Relaxed structures: GaAl2BN4

In GaAl2BN4, every Ga atom was replaced by Sc, Y or In. Each began in the structure of GaAl2BN4, and the atoms and the lattice relaxed within its symmetry.

GaAl2BN4 (Pm), unstable to distortion according to a learned potential, relaxed in PBE (VASP):
{"group": "Pm", "cell": {"a": 4.89, "b": 3.023, "c": 5.241, "beta": 90.28}, "sites": [["Al", "1a", 0.9984, 0, 0.6563], ["Al", "1b", 0.4972, 0.5, 0.8285], ["B", "1a", 0.4892, 0, 0.3472], ["Ga", "1b", 0.0019, 0.5, 0.1764], ["N", "1a", 0.1713, 0, 0.341], ["N", "1a", 0.6107, 0, 0.6306], ["N", "1b", 0.1128, 0.5, 0.8273], ["N", "1b", 0.5986, 0.5, 0.1926]]}

ScAl2BN4 (Pm), unstable to distortion according to a learned potential, relaxed in PBE (VASP):
{"group": "Pm", "cell": {"a": 4.909, "b": 3.14, "c": 5.407, "beta": 90.19}, "sites": [["Al", "1a", 0.0008, 0, 0.3387], ["Al", "1b", 0.4986, 0.5, 0.179], ["B", "1a", 0.4829, 0, 0.6461], ["N", "1a", 0.1789, 0, 0.6402], ["N", "1a", 0.6133, 0, 0.3726], ["N", "1b", 0.1119, 0.5, 0.186], ["N", "1b", 0.5793, 0.5, 0.8183], ["Sc", "1b", 0.0143, 0.5, 0.8191]]}

YAl2BN4 (Pm), unstable to distortion according to a learned potential, relaxed in PBE (VASP):
{"group": "Pm", "cell": {"a": 4.992, "b": 3.25, "c": 5.545, "beta": 91.1}, "sites": [["Al", "1a", 0.005, 0, 0.3319], ["Al", "1b", 0.4969, 0.5, 0.1874], ["B", "1a", 0.4802, 0, 0.6404], ["N", "1a", 0.1904, 0, 0.6208], ["N", "1a", 0.6219, 0, 0.3794], ["N", "1b", 0.114, 0.5, 0.1968], ["N", "1b", 0.559, 0.5, 0.8336], ["Y", "1b", 0.0126, 0.5, 0.8097]]}

ScAl2BN4 (Pm), held on the lattice of GaAl2BN4, relaxed in PBE (VASP):
{"group": "Pm", "cell": {"a": 4.89, "b": 3.023, "c": 5.241, "beta": 90.28}, "sites": [["Al", "1a", 0.999, 0, 0.6619], ["Al", "1b", 0.4972, 0.5, 0.8211], ["B", "1a", 0.4864, 0, 0.3468], ["N", "1a", 0.182, 0, 0.3602], ["N", "1a", 0.617, 0, 0.627], ["N", "1b", 0.1161, 0.5, 0.8174], ["N", "1b", 0.5767, 0.5, 0.1832], ["Sc", "1b", 0.0055, 0.5, 0.1824]]}
